Relaxed structures: InAl3As4

In InAl3As4, every In atom was replaced by Ga or Sb. Each began in the structure of InAl3As4, and the atoms and the lattice relaxed within its symmetry.

InAl3As4 (P3m1), relaxed in rev-vdW-DF2 (VASP):
{"group": "P3m1", "cell": {"a": 4.099, "c": 13.539}, "sites": [["Al", "1a", 0, 0, 0.7505], ["Al", "1c", "2/3", "1/3", 0.5072], ["Al", "1c", "2/3", "1/3", 0.9929], ["As", "1a", 0, 0, 0.4488], ["As", "1a", 0, 0, 0.934], ["As", "1c", "2/3", "1/3", 0.1751], ["As", "1c", "2/3", "1/3", 0.6909], ["In", "1a", 0, 0, 0.2526]]}

InAl3As4 (P3m1), relaxed in SOGGA (VASP):
{"group": "P3m1", "cell": {"a": 4.066, "c": 13.388}, "sites": [["Al", "1a", 0, 0, 0.7503], ["Al", "1c", "2/3", "1/3", 0.5068], ["Al", "1c", "2/3", "1/3", 0.993], ["As", "1a", 0, 0, 0.4483], ["As", "1a", 0, 0, 0.9343], ["As", "1c", "2/3", "1/3", 0.1759], ["As", "1c", "2/3", "1/3", 0.6909], ["In", "1a", 0, 0, 0.2525]]}

GaAl3As4 (P3m1), relaxed in rev-vdW-DF2 (VASP):
{"group": "P3m1", "cell": {"a": 4.027, "c": 13.27}, "sites": [["Al", "1a", 0, 0, 0.7504], ["Al", "1c", "2/3", "1/3", 0], ["Al", "1c", "2/3", "1/3", 0.5004], ["As", "1a", 0, 0, 0.4382], ["As", "1a", 0, 0, 0.9373], ["As", "1c", "2/3", "1/3", 0.1872], ["As", "1c", "2/3", "1/3", 0.6874], ["Ga", "1a", 0, 0, 0.2512]]}

SbAl3As4 (P3m1), unstable to distortion according to a learned potential, relaxed in PBEsol (our DFT code):
{"group": "P3m1", "cell": {"a": 4.027, "c": 14.338}, "sites": [["Al", "1a", 0, 0, 0.7511], ["Al", "1c", "2/3", "1/3", 0.5229], ["Al", "1c", "2/3", "1/3", 0.979], ["As", "1a", 0, 0, 0.4682], ["As", "1a", 0, 0, 0.9262], ["As", "1c", "2/3", "1/3", 0.1544], ["As", "1c", "2/3", "1/3", 0.6977], ["Sb", "1a", 0, 0, 0.2525]]}

SbAl3As4 (P3m1), unstable to distortion according to a learned potential, relaxed in rev-vdW-DF2 (VASP):
{"group": "P3m1", "cell": {"a": 4.053, "c": 14.478}, "sites": [["Al", "1a", 0, 0, 0.7512], ["Al", "1c", "2/3", "1/3", 0.5231], ["Al", "1c", "2/3", "1/3", 0.9789], ["As", "1a", 0, 0, 0.4686], ["As", "1a", 0, 0, 0.926], ["As", "1c", "2/3", "1/3", 0.1537], ["As", "1c", "2/3", "1/3", 0.6977], ["Sb", "1a", 0, 0, 0.2528]]}

SbAl3As4 (P3m1), unstable to distortion according to a learned potential, relaxed in SOGGA (VASP):
{"group": "P3m1", "cell": {"a": 4.018, "c": 14.302}, "sites": [["Al", "1a", 0, 0, 0.7511], ["Al", "1c", "2/3", "1/3", 0.5228], ["Al", "1c", "2/3", "1/3", 0.9792], ["As", "1a", 0, 0, 0.4674], ["As", "1a", 0, 0, 0.9262], ["As", "1c", "2/3", "1/3", 0.1545], ["As", "1c", "2/3", "1/3", 0.6974], ["Sb", "1a", 0, 0, 0.2534]]}

SbAl3As4 (P3m1), unstable to distortion according to a learned potential, relaxed in HSE06 (our DFT code):
{"group": "P3m1", "cell": {"a": 4.034, "c": 14.438}, "sites": [["Al", "1a", 0, 0, 0.7511], ["Al", "1c", "2/3", "1/3", 0.5242], ["Al", "1c", "2/3", "1/3", 0.9779], ["As", "1a", 0, 0, 0.4703], ["As", "1a", 0, 0, 0.9265], ["As", "1c", "2/3", "1/3", 0.153], ["As", "1c", "2/3", "1/3", 0.699], ["Sb", "1a", 0, 0, 0.25]]}

GaAl3As4 (P3m1), held on the lattice of InAl3As4, relaxed in r2SCAN (our DFT code):
{"group": "P3m1", "cell": {"a": 4.077, "c": 13.446}, "sites": [["Al", "1a", 0, 0, 0.7503], ["Al", "1c", "2/3", "1/3", 0.0001], ["Al", "1c", "2/3", "1/3", 0.5002], ["As", "1a", 0, 0, 0.438], ["As", "1a", 0, 0, 0.9375], ["As", "1c", "2/3", "1/3", 0.1874], ["As", "1c", "2/3", "1/3", 0.6875], ["Ga", "1a", 0, 0, 0.251]]}

GaAl3As4 (P3m1), held on the lattice of InAl3As4, relaxed in PBEsol (our DFT code):
{"group": "P3m1", "cell": {"a": 4.073, "c": 13.41}, "sites": [["Al", "1a", 0, 0, 0.7503], ["Al", "1c", "2/3", "1/3", 0.0001], ["Al", "1c", "2/3", "1/3", 0.5001], ["As", "1a", 0, 0, 0.4379], ["As", "1a", 0, 0, 0.9375], ["As", "1c", "2/3", "1/3", 0.1877], ["As", "1c", "2/3", "1/3", 0.6875], ["Ga", "1a", 0, 0, 0.2509]]}

GaAl3As4 (P3m1), held on the lattice of InAl3As4, relaxed in rev-vdW-DF2 (VASP):
{"group": "P3m1", "cell": {"a": 4.1, "c": 13.533}, "sites": [["Al", "1a", 0, 0, 0.7504], ["Al", "1c", "2/3", "1/3", 0.5005], ["Al", "1c", "2/3", "1/3", 0.9999], ["As", "1a", 0, 0, 0.4383], ["As", "1a", 0, 0, 0.9373], ["As", "1c", "2/3", "1/3", 0.1871], ["As", "1c", "2/3", "1/3", 0.6875], ["Ga", "1a", 0, 0, 0.2511]]}

GaAl3As4 (P3m1), held on the lattice of InAl3As4, relaxed in HSE06 (our DFT code):
{"group": "P3m1", "cell": {"a": 4.082, "c": 13.44}, "sites": [["Al", "1a", 0, 0, 0.7503], ["Al", "1c", "2/3", "1/3", 0.5003], ["Al", "1c", "2/3", "1/3", 0.9999], ["As", "1a", 0, 0, 0.4382], ["As", "1a", 0, 0, 0.9375], ["As", "1c", "2/3", "1/3", 0.1873], ["As", "1c", "2/3", "1/3", 0.6876], ["Ga", "1a", 0, 0, 0.2508]]}
